Relaxed structures: In2GaAlO6

One point defect at a time was put into In2GaAlO6: Ga-on-In antisite; Li interstitial. The perfect cell has 30 atoms. Its lattice was held, and the atoms relaxed.

A neutral Li interstitial in In2GaAlO6 (P-6m2), 30-atom cell, relaxed in PBE (VASP):
{"group": "P31m", "cell": {"a": 5.766, "c": 12.123}, "sites": [["Al", "1a", 0, 0, 0.5009], ["Al", "2b", "1/3", "2/3", 0.4985], ["Ga", "3c", 0, 0.3527, 0.0089], ["In", "3c", 0, 0.6582, 0.7388], ["In", "3c", 0, 0.6679, 0.2592], ["Li", "1a", 0, 0, 0.8895], ["O", "1a", 0, 0, 0.3464], ["O", "1a", 0, 0, 0.6549], ["O", "2b", "1/3", "2/3", 0.3461], ["O", "2b", "1/3", "2/3", 0.653], ["O", "3c", 0, 0.3229, 0.8342], ["O", "3c", 0, 0.3385, 0.1696], ["O", "3c", 0, 0.6664, 0.5005], ["O", "3c", 0, 0.6825, 0.999]]}
